La3AgNa2O6 (C2/m)

La3AgNa2O6 was modelled from La3AgCu2O6 (C2/m; itself made from LaCuO2 by substitution) by replacing Cu by Na.

Method
The geometry is from PBEsol (VASP, 520 eV cutoff) under symmetry constraints. Values from the machine-learned potential MACE-MPA-0 follow a separate relaxation.

Computing times, on virtual CPUs of a shared server
Method | k-points | One run
PBEsol (VASP) | 5×5×5 | 3.7 min on 4 CPUs
MACE-MPA-0 | n/a | under 1 s on 1 CPU
One run is the wall time to compute the 12-atom cell from scratch, at fixed geometry with those k-points, plus any analysis of its bands, orbitals and charges, which differs between methods.

Structure
The crystal is monoclinic (C2/m). Its primitive cell in POSCAR format:
La3AgNa2O6
1.0
3.2475 -5.6184 -0.0222
3.2475 5.6184 -0.0222
-2.1926 0 6.4109
O Na Ag La
6 2 1 3
Direct
0.5541 0.223 0.6635
0.777 0.4459 0.3365
0.223 0.5541 0.6635
0.4459 0.777 0.3365
0.8998 0.8998 0.6864
0.1002 0.1002 0.3136
0.6649 0.3351 0
0.3351 0.6649 0
0 0 0
0.1702 0.8298 0.5
0.8298 0.1702 0.5
0.5 0.5 0.5

La has 6 O at 2.38 to 2.49 Å.

Properties
Property | PBEsol | MACE-MPA-0
Band gap (eV) | 2.52 | n/a
Formation energy (eV/atom) | −2.493 | −2.614
Volume per atom (Å³) | 19.45 | 20.24
Bulk modulus (GPa) | n/a | 70
Harmonic-mean electron mass (m_e) | 0.804 | n/a

In PBEsol the gap is nearly direct; the valence edge is mainly O p.

Stability
At 0 K, MACE-MPA-0 finds no imaginary vibration at the zone centre.